Relaxed structures: ZnO

Biaxial strain was applied to ZnO in the (0001) plane. Positive strain is tensile. The atoms and the rest of the lattice relaxed, so that the only stress is the imposed one.

ZnO (P63mc), -3% biaxial strain in the (0001) plane, relaxed in PBEsol (Quantum ESPRESSO):
{"group": "P6_3mc", "cell": {"a": 3.135, "c": 5.371}, "sites": [["O", "2b", "1/3", "2/3", 0.3718], ["Zn", "2b", "1/3", "2/3", 0.0085]]}

ZnO (P63mc), +3% biaxial strain in the (0001) plane, relaxed in PBEsol (Quantum ESPRESSO):
{"group": "P6_3mc", "cell": {"a": 3.328, "c": 5.043}, "sites": [["O", "2b", "1/3", "2/3", 0.3881], ["Zn", "2b", "1/3", "2/3", 0.9922]]}

ZnO (P63mc), +3% biaxial strain in the (0001) plane, other dimensions held, relaxed in PBEsol (Quantum ESPRESSO):
{"group": "P6_3mc", "cell": {"a": 3.328, "c": 5.215}, "sites": [["O", "2b", "1/3", "2/3", 0.383], ["Zn", "2b", "1/3", "2/3", 0.9973]]}
